Tetragonal CsRbNa2S2 from first principles

The starting structure is a calculated one from the Open Quantum Materials Database.

Structure relaxed by r2SCAN in the program VASP. Relaxed separately: the hybrid HSE06 (VASP).

Computing times, on virtual CPUs of a shared Intel Xeon server
Method | k-points | One run
r2SCAN (VASP) | 6×6×4 | 1.9 min on 1 CPU
mBJ (VASP) | 6×6×4 | 2.9 min on 1 CPU
MS0 (VASP) | 6×6×4 | 2.4 min on 1 CPU
revM06 (VASP) | 3×3×2 | 2.9 min on 2 CPUs
HSE06 (VASP) | 3×3×2 | 88 s on 2 CPUs
One run is the wall time to compute the 6-atom cell from scratch, at fixed geometry with those k-points, plus any analysis of its bands, orbitals and charges, which differs between methods. Semilocal runs correct the energies, forces and stresses of revM06 (VASP) and HSE06 (VASP) for a coarse k-mesh, and a single run's time leaves them out.

The formation energy's elemental references include the S8 molecule. For the thermal conductivity, force constants were fitted to randomly displaced supercells, with k-meshes of their own, for the phonons' Boltzmann equation with three-phonon, four-phonon and isotope scattering. The crystal is perfect, ordered and at its 0 K volume, and conduction and scattering by electrons are left out. With r2SCAN or PBEsol, half of about 90 measured crystals came within a fifth and nine in ten within a factor of 2, not counting the softest and most anharmonic, for which no value is given. Heat that tunnels between modes is added, by Wigner's formula. Where no program gave Born charges under r2SCAN, PBEsol's were used, which in eleven tests changed a value by up to 4%. Where vibrations are sensitive to thermal motion, as here, PBEsol has typically come out a sixth too low. A random alloy can conduct several times less than an ordered one, and tens of times less if its masses differ widely. A learned potential lacks long-range dipole forces, and is typically 10 to 25% from DFT. The HSE06 k-mesh is coarse, which can put its gap about 0.05 eV off.

Tetragonal, P4mm (No. 99), with a = 4.754 Å, c = 7.718 Å
Na 2c (0, 1/2, 0.645)
S 1a (0, 0, 0.447), 1b (1/2, 1/2, 0.840)
Rb 1b (1/2, 1/2, 0.299)
Cs 1a (0, 0, 0.998)

Band gap (eV): r2SCAN gives 2.98, HSE06 gives 3.36
Formation energy (eV/atom): r2SCAN gives −1.289, HSE06 gives −1.141
Volume per atom (Å³): r2SCAN gives 29.07, HSE06 gives 29.31
Mean lattice thermal conductivity at 300 K (W/(m K)): r2SCAN gives 1.26

In r2SCAN the gap is indirect; the valence edge is mainly S p. revM06 typically makes a semiconductor's gap 1.3 eV too wide. The hybrid revM06 in the program VASP disagrees on the band gap, giving 4.54 eV. mBJ in the program VASP disagrees on the band gap, giving 4.51 eV.

At 0 K, PBEsol in the program VASP finds no imaginary vibration at the zone centre.